Computed properties of AsP4TaO10 (Pc)

This crystal was built from SbP4TaO10 (Pc; itself made from Bi2SeO5 by substitution) by replacing Sb by As.

We optimised the atoms and lattice with plane-wave PBE in our DFT code, keeping the symmetry. We then ran the hybrid HSE06@PBE (GPAW) on the result. For comparison we relaxed it with the machine-learned potential MACE-MPA-0.

Computing times, on virtual CPUs of a shared Intel Xeon (Granite Rapids) server
Method | k-points | One run
PBE (our DFT code) | 3×2×4 | 3.4 min on 2 CPUs
r2SCAN (our DFT code) | 3×2×4 | 2.2 min on 2 CPUs
HSE06@PBE (GPAW) | 2×1×2 | not given
MACE-MPA-0 | n/a | under 1 s on 1 CPU
One run is the wall time to compute the 32-atom cell from scratch, at fixed geometry with those k-points, plus any analysis of its bands, orbitals and charges, which differs between methods.

The formation energy's elemental references include orthorhombic P.

The crystal is monoclinic, Pc (No. 7), with a = 7.922 Å, b = 9.948 Å, c = 6.624 Å, β = 112.5°. Its sites are O 2a (0.343, 0.206, 0.501), 2a (0.668, 0.130, 0.416), 2a (0.283, 0.584, 0.445), 2a (0.618, 0.396, 0.177), 2a (0.476, 0.210, 0.903), 2a (0.303, 0.004, 0.696), 2a (0.941, 0.001, 0.275), 2a (0.925, 0.269, 0.314), 2a (0.039, 0.249, 0.735), 2a (0.928, 0.516, 0.239); P 2a (0.438, 0.311, 0.068), 2a (0.471, 0.106, 0.699), 2a (0.091, 0.603, 0.189), 2a (0.827, 0.371, 0.126); As 2a (0.245, 0.173, 0.210); Ta 2a (0.904, 0.106, 0.505).

At 0 K, MACE-MPA-0 finds no imaginary vibration in a supercell of 64 atoms.

Property | Method and value
Band gap (eV) | PBE gives 1.95, HSE06@PBE gives 3.23
Formation energy (eV/atom) | PBE gives −1.648, MACE-MPA-0 gives −1.837
Volume per atom (Å³) | PBE gives 15.07, MACE-MPA-0 gives 15.13
Bulk modulus (GPa) | MACE-MPA-0 gives 41
Harmonic-mean electron mass (m_e) | PBE gives 1.599

In PBE the gap is nearly direct; the valence edge is mainly O p and P s.